Relaxed structures: ZrSn2Se6

In ZrSn2Se6, every Zr atom was replaced by Ti or Mo. Each began in the structure of ZrSn2Se6, and the atoms and the lattice relaxed within its symmetry.

ZrSn2Se6 (C2/m), relaxed in r2SCAN+rVV10 (our DFT code):
{"group": "C2/m", "cell": {"a": 14.039, "b": 3.808, "c": 9.227, "beta": 105.67}, "sites": [["Se", "4i", 0.0257, 0.5, 0.3048], ["Se", "4i", 0.1396, 0, 0.0272], ["Se", "4i", 0.1943, 0, 0.6389], ["Sn", "4i", 0.1656, 0, 0.3331], ["Zr", "2b", 0, 0.5, 0]]}

ZrSn2Se6 (C2/m), relaxed in LDA (VASP):
{"group": "C2/m", "cell": {"a": 13.334, "b": 3.765, "c": 9.024, "beta": 103.08}, "sites": [["Se", "4i", 0.0178, 0.5, 0.3047], ["Se", "4i", 0.144, 0, 0.0219], ["Se", "4i", 0.1881, 0, 0.6432], ["Sn", "4i", 0.1649, 0, 0.3329], ["Zr", "2b", 0, 0.5, 0]]}

TiSn2Se6 (C2/m), relaxed in r2SCAN+rVV10 (our DFT code):
{"group": "C2/m", "cell": {"a": 13.897, "b": 3.74, "c": 9.086, "beta": 105.78}, "sites": [["Se", "4i", 0.0226, 0.5, 0.2943], ["Se", "4i", 0.1323, 0, 0.0209], ["Se", "4i", 0.1919, 0, 0.6402], ["Sn", "4i", 0.1654, 0, 0.3295], ["Ti", "2b", 0, 0.5, 0]]}

TiSn2Se6 (C2/m), relaxed in LDA (SIESTA):
{"group": "C2/m", "cell": {"a": 13.206, "b": 3.742, "c": 8.869, "beta": 101.44}, "sites": [["Se", "4i", 0.0148, 0.5, 0.2929], ["Se", "4i", 0.1366, 0, 0.0123], ["Se", "4i", 0.1826, 0, 0.6443], ["Sn", "4i", 0.1668, 0, 0.3269], ["Ti", "2b", 0, 0.5, 0]]}

MoSn2Se6 (C2/m), spin-polarized, unstable to distortion according to a learned potential, relaxed in r2SCAN+rVV10 (our DFT code):
{"group": "C2/m", "cell": {"a": 13.882, "b": 3.703, "c": 9.064, "beta": 103.86}, "sites": [["Mo", "2b", 0, 0.5, 0], ["Se", "4i", 0.0232, 0.5, 0.2934], ["Se", "4i", 0.1345, 0, 0.0228], ["Se", "4i", 0.1888, 0, 0.6402], ["Sn", "4i", 0.1678, 0, 0.333]]}

MoSn2Se6 (C2/m), spin-polarized, unstable to distortion according to a learned potential, relaxed in rVV10 (our DFT code):
{"group": "C2/m", "cell": {"a": 13.53, "b": 3.775, "c": 9.076, "beta": 99.19}, "sites": [["Mo", "2b", 0, 0.5, 0], ["Se", "4i", 0.0154, 0.5, 0.2836], ["Se", "4i", 0.1373, 0, 0.0134], ["Se", "4i", 0.1776, 0, 0.6413], ["Sn", "4i", 0.173, 0, 0.3278]]}

MoSn2Se6 (C2/m), spin-polarized, unstable to distortion according to a learned potential, relaxed in LDA (VASP):
{"group": "C2/m", "cell": {"a": 12.9, "b": 3.655, "c": 8.755, "beta": 97.37}, "sites": [["Mo", "2b", 0, 0.5, 0], ["Se", "4i", 0.0107, 0.5, 0.2856], ["Se", "4i", 0.1402, 0, 0.0138], ["Se", "4i", 0.1755, 0, 0.646], ["Sn", "4i", 0.1709, 0, 0.3302]]}

TiSn2Se6 (C2/m), held on the lattice of ZrSn2Se6, relaxed in r2SCAN+rVV10 (our DFT code):
{"group": "C2/m", "cell": {"a": 14.038, "b": 3.808, "c": 9.228, "beta": 105.69}, "sites": [["Se", "4i", 0.0245, 0.5, 0.2917], ["Se", "4i", 0.1304, 0, 0.0233], ["Se", "4i", 0.1934, 0, 0.6378], ["Sn", "4i", 0.1656, 0, 0.3296], ["Ti", "2b", 0, 0.5, 0]]}

TiSn2Se6 (C2/m), held on the lattice of ZrSn2Se6, relaxed in LDA (SIESTA):
{"group": "C2/m", "cell": {"a": 13.397, "b": 3.803, "c": 9.059, "beta": 102.66}, "sites": [["Se", "4i", 0.0166, 0.5, 0.2889], ["Se", "4i", 0.1343, 0, 0.0166], ["Se", "4i", 0.1848, 0, 0.6409], ["Sn", "4i", 0.1666, 0, 0.3276], ["Ti", "2b", 0, 0.5, 0]]}
